Computed properties of Fe7NiB4 (Amm2)

Fe7NiB4 was modelled from Ni2B (I4/mcm) by replacing 87.5% of the Ni by Fe in an ordered pattern.

How was it computed?
PBE: plane-wave DFT, gave the structure
SevenNet-l3i5: machine-learned potential, relaxed for itself
r2SCAN: meta-GGA DFT, at the PBE geometry

Computing times, on virtual CPUs of a shared Intel Xeon (Granite Rapids) server
Method | k-points | One run
PBE | 7×6×6 | 98 s on 6 CPUs
r2SCAN | 7×6×6 | 5.1 min on 2 CPUs
SevenNet-l3i5 | n/a | 1.4 s on 1 CPU
One run is the wall time to compute the 12-atom cell from scratch, at fixed geometry with those k-points, plus any analysis of its bands, orbitals and charges, which differs between methods.

Bulk Fe7NiB4 was computed with parallel spins. At its relaxed geometry under PBE, one antiparallel start ends about 55 meV per magnetic atom higher, and no other order was tried.

Where are the atoms?
The crystal is orthorhombic (Amm2). Its primitive cell in POSCAR format:
Fe7NiB4
1.0
0 0 4.2267
-5.0506 -0.013 0
-0.013 -5.0506 0
B Fe Ni
4 7 1
Direct
0.7585 0.0008 0.9993
0.2415 0.4993 0.5008
0.2415 0.0008 0.9993
0.7585 0.4993 0.5008
0.5 0.8328 0.6669
0 0.3354 0.1665
0.5 0.6691 0.1691
0 0.1636 0.6636
0 0.6665 0.8354
0.5 0.1669 0.3328
0 0.8337 0.3337
0.5 0.3318 0.8318

What does the calculation predict?
Property | Method and value
Formation energy (eV/atom) | PBE gives −0.297, SevenNet-l3i5 gives −0.340
Spin moment per atom (μB) | PBE gives 1.11, r2SCAN gives 1.35
Volume per atom (Å³) | PBE gives 8.98, SevenNet-l3i5 gives 8.99
Bulk modulus (GPa) | SevenNet-l3i5 gives 222

It has no band gap in PBE, and the states at the Fermi level are mainly Fe d.

What is known of its stability?
At 0 K, SevenNet-l3i5 finds no imaginary vibration at the zone centre. Its PBE energy of mixing from Ni2B and Fe2B in the I4/mcm structure is +15 meV/atom.